Relaxed structures: As2Se3

One point defect at a time was put into a sheet of As2Se3: As vacancy (3-fold site); As vacancy (6-fold site); Se-on-As antisite (6-fold site). The perfect cell has 30 atoms. Its lattice was held, and the atoms relaxed.

A sheet of As2Se3, relaxed in LDA (GPAW):
30
Lattice="9.245 0 0 0 11.0662 0 0 0 18.7926" pbc="T T F"
Se 6.649 0 6.583
Se 6.649 3.689 6.583
Se 6.649 7.377 6.583
As 5.346 1.844 7.706
As 5.346 5.533 7.706
As 5.346 9.222 7.706
Se 0.487 1.844 7.754
Se 0.487 5.533 7.754
Se 0.487 9.222 7.754
As 8.246 0 8.756
As 8.246 3.689 8.756
As 8.246 7.377 8.756
Se 3.408 0 8.973
Se 3.408 3.689 8.973
Se 3.408 7.377 8.973
Se 6.532 1.844 9.819
Se 6.532 5.533 9.819
Se 6.532 9.222 9.819
As 1.694 1.844 10.037
As 1.694 5.533 10.037
As 1.694 9.222 10.037
Se 0.208 0 11.039
Se 0.208 3.689 11.039
Se 0.208 7.377 11.039
As 4.594 0 11.087
As 4.594 3.689 11.087
As 4.594 7.377 11.087
Se 3.29 1.844 12.21
Se 3.29 5.533 12.21
Se 3.29 9.222 12.21

A sheet of As2Se3, relaxed in PBE (CP2K):
30
Lattice="9.6945 0 0 0 11.3627 0 0 0 18.7926" pbc="T T F"
Se 6.976 0 6.536
Se 6.976 3.788 6.536
Se 6.976 7.575 6.536
Se 0.459 1.894 7.737
As 5.68 1.894 7.69
Se 0.459 5.681 7.737
As 5.68 5.681 7.69
Se 0.459 9.469 7.737
As 5.68 9.469 7.69
As 8.654 0 8.78
As 8.654 3.788 8.78
As 8.654 7.575 8.78
Se 3.561 0 8.954
Se 3.561 3.788 8.954
Se 3.561 7.575 8.954
Se 6.862 1.894 9.839
Se 6.862 5.681 9.839
Se 6.862 9.469 9.839
As 1.769 1.894 10.012
As 1.769 5.681 10.012
As 1.769 9.469 10.012
Se 0.27 0 11.055
As 4.743 0 11.103
Se 0.27 3.788 11.055
As 4.743 3.788 11.103
Se 0.27 7.575 11.055
As 4.743 7.575 11.103
Se 3.447 1.894 12.256
Se 3.447 5.681 12.256
Se 3.447 9.469 12.256

A neutral As vacancy (3-fold site) in a sheet of As2Se3, 30-atom cell, spin-polarized, relaxed in LDA (GPAW):
29
Lattice="9.245 0 0 0 11.0662 0 0 0 18.7926" pbc="T T F"
Se 6.769 7.377 6.549
Se 6.775 3.705 6.647
Se 6.775 11.05 6.647
As 5.457 5.476 7.525
As 5.457 9.279 7.525
Se 0.363 1.844 7.766
Se 0.48 5.481 7.789
Se 0.48 9.274 7.789
As 8.305 7.377 8.721
As 8.077 0.077 8.772
As 8.077 3.611 8.772
Se 3.34 3.698 8.97
Se 3.384 7.377 9.044
Se 3.34 11.057 8.97
Se 6.483 5.542 9.737
Se 6.483 9.213 9.737
As 1.625 1.844 10.049
As 1.677 5.483 10.021
As 1.677 9.271 10.021
Se 6.736 1.844 10.155
As 4.59 0.042 11.033
As 4.59 3.647 11.033
Se 0.231 7.377 11.046
Se 0.234 3.716 11.104
As 4.552 7.377 11.124
Se 0.234 11.039 11.104
Se 3.264 1.844 12.182
Se 3.277 5.497 12.189
Se 3.277 9.257 12.189

A neutral As vacancy (3-fold site) in a sheet of As2Se3, 30-atom cell, spin-polarized, relaxed in PBE (CP2K):
29
Lattice="9.6945 0 0 0 11.3627 0 0 0 18.7926" pbc="T T F"
Se 7.133 7.575 6.485
Se 7.163 3.856 6.56
Se 7.163 11.295 6.56
As 5.823 5.637 7.484
As 5.823 9.513 7.484
Se 0.353 1.894 7.723
Se 0.499 5.671 7.79
Se 0.499 9.479 7.79
As 8.488 0.088 8.754
As 8.488 3.699 8.754
As 8.726 7.575 8.769
Se 3.428 3.839 8.969
Se 3.479 7.575 9.035
Se 3.428 11.312 8.969
Se 6.827 5.671 9.747
Se 6.827 9.479 9.747
As 1.666 1.894 10.038
As 1.719 5.638 10.031
As 1.719 9.512 10.031
Se 7.185 1.894 10.134
As 4.692 0.021 11.065
Se 0.253 3.794 11.121
As 4.692 3.767 11.065
Se 0.237 7.575 11.098
As 4.732 7.575 11.109
Se 0.253 11.357 11.121
Se 3.377 1.894 12.228
Se 3.488 5.649 12.274
Se 3.488 9.501 12.274

A neutral As vacancy (6-fold site) in a sheet of As2Se3, 30-atom cell, relaxed in LDA (GPAW):
29
Lattice="9.245 0 0 0 11.0662 0 0 0 18.7926" pbc="T T F"
Se 6.69 3.621 6.649
Se 6.69 7.446 6.649
Se 7.373 0 7.054
Se 0.392 1.952 7.672
Se 0.387 5.533 7.691
Se 0.392 9.114 7.672
As 5.684 1.69 7.765
As 5.684 9.376 7.765
As 5.245 5.533 7.868
As 8.246 3.696 8.738
As 8.246 7.37 8.738
Se 3.251 0 8.864
Se 3.453 3.644 8.93
Se 3.453 7.423 8.93
As 1.49 1.751 9.923
Se 6.514 5.533 9.888
As 1.49 9.316 9.923
Se 6.56 1.881 9.974
As 1.744 5.533 10.028
Se 6.56 9.185 9.974
Se 0.005 0 10.797
As 4.435 0 11.004
Se 0.232 3.689 11.031
Se 0.232 7.377 11.031
As 4.566 3.609 11.074
As 4.566 7.458 11.074
Se 3.188 1.815 12.142
Se 3.188 9.252 12.142
Se 3.149 5.533 12.151

A neutral As vacancy (6-fold site) in a sheet of As2Se3, 30-atom cell, relaxed in PBE (CP2K):
29
Lattice="9.6945 0 0 0 11.3627 0 0 0 18.7926" pbc="T T F"
Se 7.012 3.667 6.621
Se 7.012 7.696 6.621
Se 7.649 0 6.961
Se 0.301 5.681 7.638
As 5.986 1.742 7.712
Se 0.351 2.005 7.689
Se 0.351 9.357 7.689
As 5.986 9.621 7.712
As 5.417 5.681 7.954
As 8.64 3.817 8.716
As 8.64 7.546 8.716
Se 3.249 0 8.782
Se 3.691 3.77 8.912
Se 3.691 7.592 8.912
As 1.522 1.784 9.928
Se 6.822 5.681 9.918
As 1.522 9.579 9.928
Se 6.84 1.945 9.979
Se 6.84 9.418 9.979
As 1.826 5.681 10.131
As 4.597 0 10.89
Se 0.181 0 11.02
As 4.851 3.676 11.062
Se 0.276 3.819 11.08
Se 0.276 7.544 11.08
As 4.851 7.687 11.062
Se 3.451 1.827 12.142
Se 3.451 9.535 12.142
Se 3.32 5.681 12.172

A neutral Se-on-As antisite (6-fold site) in a sheet of As2Se3, 30-atom cell, relaxed in LDA (GPAW):
30
Lattice="9.245 0 0 0 11.0662 0 0 0 18.7926" pbc="T T F"
Se 6.677 0 6.635
Se 6.663 3.693 6.585
Se 6.663 7.373 6.585
As 5.331 1.861 7.707
As 5.367 5.533 7.684
As 5.331 9.205 7.707
Se 0.491 1.919 7.766
Se 0.502 5.533 7.758
Se 0.491 9.147 7.766
Se 8.238 0 8.816
As 8.262 3.711 8.761
As 8.262 7.356 8.761
Se 3.403 0 8.945
Se 3.392 3.699 8.976
Se 3.392 7.367 8.976
Se 6.503 1.883 9.814
Se 6.494 5.533 9.834
Se 6.503 9.183 9.814
As 1.71 1.882 10.019
As 1.71 9.184 10.019
As 1.708 5.533 10.062
Se 0.173 0 10.988
Se 0.219 3.683 11.039
Se 0.219 7.383 11.039
As 4.571 0 11.073
As 4.613 3.68 11.092
As 4.613 7.387 11.092
Se 3.283 1.826 12.194
Se 3.292 5.533 12.189
Se 3.283 9.24 12.194

A neutral Se-on-As antisite (6-fold site) in a sheet of As2Se3, 30-atom cell, relaxed in PBE (CP2K):
30
Lattice="9.6945 0 0 0 11.3627 0 0 0 18.7926" pbc="T T F"
Se 6.992 3.788 6.54
Se 6.992 7.575 6.54
Se 7.003 0 6.589
As 5.668 1.908 7.685
Se 0.475 5.681 7.743
As 5.705 5.681 7.677
As 5.668 9.454 7.685
Se 0.479 1.985 7.75
Se 0.479 9.378 7.75
As 8.68 3.807 8.786
As 8.68 7.556 8.786
Se 3.545 0 8.927
Se 8.649 0 8.861
Se 3.535 3.79 8.951
Se 3.535 7.573 8.951
Se 6.829 1.928 9.834
Se 6.829 9.434 9.834
Se 6.818 5.681 9.854
As 1.789 1.941 9.995
As 1.782 5.681 10.042
As 1.789 9.421 9.995
Se 0.211 0 11.002
As 4.717 0 11.089
Se 0.28 3.786 11.061
As 4.756 3.771 11.094
Se 0.28 7.577 11.061
As 4.756 7.592 11.094
Se 3.44 1.874 12.243
Se 3.461 5.681 12.229
Se 3.44 9.489 12.243
